Computed properties of Hg8S5Te3 (P3m1)

This crystal was modelled from Zn8S5Te3 (P3m1; itself made from ZnS by substitution) by replacing Zn by Hg.

How was it computed?
Structure relaxed by r2SCAN in our DFT code. Relaxed separately: PBEsol (our DFT code) and the machine-learned potential PET-MAD-S 1.6.

Computing times, on virtual CPUs of a shared AMD EPYC server
Method | k-points | One run
r2SCAN (our DFT code) | 7×7×1 | 57 s on 2 CPUs
PBEsol (our DFT code) | 7×7×1 | 74 s on 1 CPU
r2SCAN+D3(BJ) (our DFT code) | 7×7×1 | 69 s on 1 CPU
HSE06 (VASP) | 4×4×1 | not given
PET-MAD-S 1.6 | n/a | under 1 s on 1 CPU
One run is the wall time to compute the 16-atom cell from scratch, at fixed geometry with those k-points, plus any analysis of its bands, orbitals and charges, which differs between methods.

The formation energy's elemental references include the S8 molecule.

What does the calculation predict?
Property | r2SCAN | PBEsol | PET-MAD-S 1.6
Formation energy (eV/atom) | −0.176 | −0.140 | −0.185
Volume per atom (Å³) | 29.40 | 28.57 | 29.43
Bulk modulus (GPa) | n/a | 50 | 46
Shear modulus (GPa) | n/a | 14 | 14

It has no band gap in r2SCAN.

What is known of its stability?
At 0 K, r2SCAN finds a vibration that is very soft or unstable, though PBEsol in the program Quantum ESPRESSO finds no imaginary vibration at the zone centre.

Where are the atoms?
The crystal is trigonal (P3m1). Its primitive cell in POSCAR format:
Hg8S5Te3
1.0
4.3613 0 0
-2.1806 3.777 0
0 0 28.5602
S Hg Te
5 8 3
Direct
0.3333 0.6667 0.3626
0.6667 0.3333 0.4787
0.3333 0.6667 0.5946
0.6667 0.3333 0.7105
0.3333 0.6667 0.8264
0.3333 0.6667 0.9938
0.6667 0.3333 0.1339
0.3333 0.6667 0.2734
0.6667 0.3333 0.3884
0.3333 0.6667 0.5042
0.6667 0.3333 0.6199
0.3333 0.6667 0.7356
0.6667 0.3333 0.8521
0.3333 0.6667 0.092
0.6667 0.3333 0.2318
0.6667 0.3333 0.9521